Relaxed structures: CuGaSe2

One point defect at a time was put into CuGaSe2: Cu vacancy; Ga vacancy; Cu-on-Se antisite. The perfect cell has 32 atoms. Its lattice was held, and the atoms relaxed.

A neutral Cu vacancy in CuGaSe2 (I-42d), 32-atom cell, relaxed in PBE (GPAW):
{"group": "I-4", "cell": {"a": 8.044, "c": 22.578}, "sites": [["Cu", "2a", 0, 0, 0], ["Cu", "2b", 0, 0, 0.5], ["Cu", "2c", 0, 0.5, 0.25], ["Cu", "8g", 0.2416, 0.7498, 0.6274], ["Ga", "4e", 0, 0, 0.2541], ["Ga", "4f", 0, 0.5, 0.5002], ["Ga", "8g", 0.2457, 0.2478, 0.6269], ["Se", "8g", 0.0009, 0.2623, 0.6909], ["Se", "8g", 0.0025, 0.2468, 0.9369], ["Se", "8g", 0.0046, 0.7488, 0.1877], ["Se", "8g", 0.0049, 0.2467, 0.437]]}

A neutral Ga vacancy in CuGaSe2 (I-42d), 32-atom cell, relaxed in PBE (GPAW):
{"group": "I-4", "cell": {"a": 8.044, "c": 22.578}, "sites": [["Cu", "4e", 0, 0, 0.2573], ["Cu", "4f", 0, 0.5, 0.5011], ["Cu", "8g", 0.2419, 0.248, 0.6267], ["Ga", "2a", 0, 0, 0], ["Ga", "2b", 0, 0, 0.5], ["Ga", "2c", 0, 0.5, 0.25], ["Ga", "8g", 0.2381, 0.7536, 0.6285], ["Se", "8g", 0.0016, 0.7471, 0.9363], ["Se", "8g", 0.0017, 0.2451, 0.1879], ["Se", "8g", 0.004, 0.7451, 0.4375], ["Se", "8g", 0.0061, 0.2587, 0.6906]]}

A neutral Cu-on-Se antisite in CuGaSe2 (I-42d), 32-atom cell, spin-polarized, relaxed in PBE (GPAW):
32
Lattice="5.6877 -5.6877 0 -5.6877 -5.6877 0 0 -5.6877 -11.2891" pbc="T T T"
Cu 0.021 -11.367 -11.228
Cu -0.191 -5.859 -11.139
Se 1.456 -12.823 -9.925
Se 4.31 -9.885 -9.879
Se 1.456 -7.032 -9.889
Se -1.29 -9.907 -9.821
Cu 0.044 -14.147 -8.479
Ga 2.833 -11.362 -8.504
Ga -2.776 -11.289 -8.444
Cu 0.056 -8.433 -8.446
Se -1.422 -12.821 -7.056
Se 1.438 -9.883 -7.063
Se -1.422 -7.088 -7.056
Se -4.282 -9.883 -7.049
Ga -0.068 -11.289 -5.667
Cu -2.9 -8.433 -5.665
Cu 2.8 -8.46 -5.632
Ga 0.011 -5.674 -5.607
Se -1.553 -9.907 -4.29
Se 1.388 -7.135 -4.186
Se -4.299 -7.032 -4.223
Se -1.466 -4.197 -4.233
Cu -2.653 -5.859 -2.972
Cu 2.823 -5.68 -2.884
Ga -0.012 -2.805 -2.773
Ga 0.079 -8.777 -2.723
Cu 1.422 -10.276 -1.411
Se -1.356 -7.077 -1.402
Se 4.2 -7.077 -1.42
Se 1.422 -4.287 -1.411
Ga -2.922 -3.089 -0.099
Ga -2.832 -8.492 -0.049
